Crystal record: CuSc2ZrO (P4/mmm)

CuSc2ZrO was derived from MgSc2ZrO (P4/mmm) by replacing Mg by Cu.

How was it computed?
r2SCAN: meta-GGA DFT (our DFT code), gave the structure
HSE06: hybrid DFT (our DFT code), relaxed for itself

Computing times, on virtual CPUs of a shared AMD EPYC server
Method | k-points | One run
r2SCAN (our DFT code) | 8×8×8 | 26 s on 1 CPU
mBEEF (VASP) | 8×8×8 | not given
MS2 (GPAW) | 8×8×8 | not given
HSE06 (our DFT code) | 7×7×7 | 49 s on 2 CPUs
HISS (our DFT code) | 7×7×7 | 48 s on 2 CPUs
One run is the wall time to compute the 5-atom cell from scratch, at fixed geometry with those k-points, plus any analysis of its bands, orbitals and charges, which differs between methods.

A machine-learned potential finds that this structure, once disturbed, distorts and gains at least 46 meV per atom. The plasma energy is the unscreened one, from the bands' slopes on the Fermi surface, which was sampled on a fine grid of its own, and not on the k-mesh. It is not the plasmon's energy, which is shifted by transitions between bands. Among metals that have been measured, Drude fits to optical data mostly come within 10% of such values for simple and noble metals. They are up to about 40% lower for transition metals and their compounds, and lower still for strongly correlated ones. The mean over directions is a root mean square, and can be far from the value in any one direction: here the values in the basal plane and along c differ by a factor of up to 1.6. The product ρλ of resistivity and mean free path follows from the Fermi surface alone, which was sampled on a fine grid of its own, and not on the k-mesh. It assumes one mean free path λ for all electrons, and gives neither ρ nor λ by itself. The smaller it is, the less resistivity a thin film's or wire's surfaces add. As a guide to real films it is rough: among metals that have been measured, fits to resistivity against thickness match it for some, and are larger for most, at times tenfold. The mean over directions is a harmonic one, and can be far from the value in any one direction: here the values in the basal plane and along c differ by a factor of up to 2.3. HSE06 tends to make a metal's bands too wide and its moments too large, so a GGA is often nearer to measurement.

Where are the atoms?
data_CuSc2ZrO
_symmetry_space_group_name_H-M 'P4/mmm'
_symmetry_Int_Tables_number 123
_cell_length_a 4.297
_cell_length_b 4.297
_cell_length_c 4.412
_cell_angle_alpha 90
_cell_angle_beta 90
_cell_angle_gamma 90
loop_
_atom_site_label
_atom_site_fract_x
_atom_site_fract_y
_atom_site_fract_z
O1 0.5 0.5 0.5
Cu1 0 0 0
Sc1 0 0.5 0.5
Zr1 0.5 0.5 0

What does the calculation predict?
Formation energy (eV/atom): r2SCAN gives −1.311, HSE06 gives −1.232
Volume per atom (Å³): r2SCAN gives 16.29, HSE06 gives 16.37
Drude plasma energy (mean over directions), in eV: r2SCAN gives 3.27
Resistivity times mean free path, ρλ (mean over directions), in 10⁻¹⁶ Ω m²: r2SCAN gives 18.3

It has no band gap in r2SCAN, and the states at the Fermi level are mainly Sc d and Zr d. It has none in HSE06 or HISS either.

What is known of its stability?
At 0 K, r2SCAN finds no imaginary vibration at the zone centre, though the machine-learned potential MACE-MPA-0 finds it unstable, with imaginary vibration in a supercell of 40 atoms (down to 120i cm⁻¹).